Relaxed structures: TiO2

In TiO2, a fraction x of the Ti atoms was replaced by W. Every composition used one cell of 24 atoms with 8 of these sites, and the atoms and the lattice relaxed.

TiO2 (P21/c), relaxed in r2SCAN (VASP):
{"group": "P2_1/c", "cell": {"a": 4.809, "b": 4.878, "c": 5.035, "beta": 99.83}, "sites": [["O", "4e", 0.0549, 0.2419, 0.0325], ["O", "4e", 0.4348, 0.6741, 0.151], ["Ti", "4e", 0.2227, 0.5526, 0.7871]]}

Ti7WO16 (P1), spin-polarized, relaxed in PBEsol (VASP) (doubtful):
24
Lattice="3.9122 -0.0073 4.9073 -4.8237 4.8906 0.0378 -4.8054 -4.8727 0.0377" pbc="T T T"
O -4.557 -1.183 0.159
O -4.519 3.706 0.156
O -2.872 -3.233 0.786
O -2.877 1.618 0.796
Ti -6.069 -2.168 1.071
Ti -6.076 2.716 1.088
W 0.787 0.256 1.439
Ti -4.004 0.258 1.459
O -7.22 -0.795 1.731
O -2.399 -0.816 1.728
O -0.721 1.239 2.353
O -5.532 1.289 2.396
O -5.037 -1.257 2.636
O -0.167 -1.227 2.581
O 1.487 0.806 3.208
O -3.338 0.815 3.282
Ti -1.733 -0.259 3.542
Ti -6.48 -0.252 3.555
Ti 0.378 -2.675 3.87
Ti 0.335 2.185 3.918
O -2.845 -1.642 4.193
O -2.832 3.281 4.176
O -1.145 -3.719 4.841
O -1.168 1.186 4.828

Ti3W5O16 (P1), relaxed in PBEsol (VASP):
24
Lattice="3.8157 0.0101 5.0417 -4.8619 4.7203 0.1857 -4.8778 -4.7365 0.1772" pbc="T T T"
O -4.503 -1.21 0.257
O -4.491 3.536 0.268
O -2.823 1.478 0.771
O -7.711 1.438 0.986
W -6.062 -2.113 1.255
W -6.071 2.608 1.306
W 0.633 0.277 1.527
W -4.175 0.279 1.664
O -2.561 -0.885 1.998
O -2.543 3.807 2.028
O -0.901 1.169 2.538
O -0.228 -1.207 2.728
O -5.757 1.121 2.692
O -5.081 -1.17 2.892
O 1.451 0.881 3.245
O -3.402 0.931 3.371
Ti -1.843 -0.237 3.71
W -6.667 -0.268 3.9
Ti 0.256 -2.624 4.135
Ti 0.232 2.132 4.129
O 1.823 -1.453 4.464
O -3.035 -1.447 4.599
O -1.375 -3.556 5.102
O -1.375 1.178 5.115

TiW7O16 (P1), relaxed in PBEsol (VASP):
24
Lattice="3.6837 0.0061 5.204 -4.8163 4.5811 0.2776 -4.8205 -4.585 0.2681" pbc="T T T"
O -4.45 -1.128 0.343
O -4.437 3.426 0.364
O -2.808 1.316 0.782
O -7.621 1.365 1.096
W -6 -2.035 1.391
W 0.625 0.281 1.546
W -6.023 2.567 1.487
W -4.206 0.289 1.856
O -2.589 -0.941 2.228
O -2.565 3.606 2.193
O -0.943 1.155 2.609
O -0.223 -1.133 2.858
O -5.758 1.102 2.935
O -5.033 -1.142 3.109
O -3.393 -3.632 3.516
O -3.383 0.94 3.57
W -1.78 -0.206 3.907
W -6.621 -0.325 4.18
Ti 0.151 -2.542 4.325
W 0.044 2 4.299
O 1.687 -1.277 4.728
O -3.121 -1.364 4.916
O -1.469 -3.465 5.339
O -1.522 1.17 5.42

WO2 (P21/c), relaxed in r2SCAN (VASP):
{"group": "P2_1/c", "cell": {"a": 4.81, "b": 4.533, "c": 5.73, "beta": 105.61}, "sites": [["O", "4e", 0.087, 0.7497, 0.0229], ["O", "4e", 0.4433, 0.2133, 0.6147], ["W", "4e", 0.1957, 0.065, 0.2957]]}
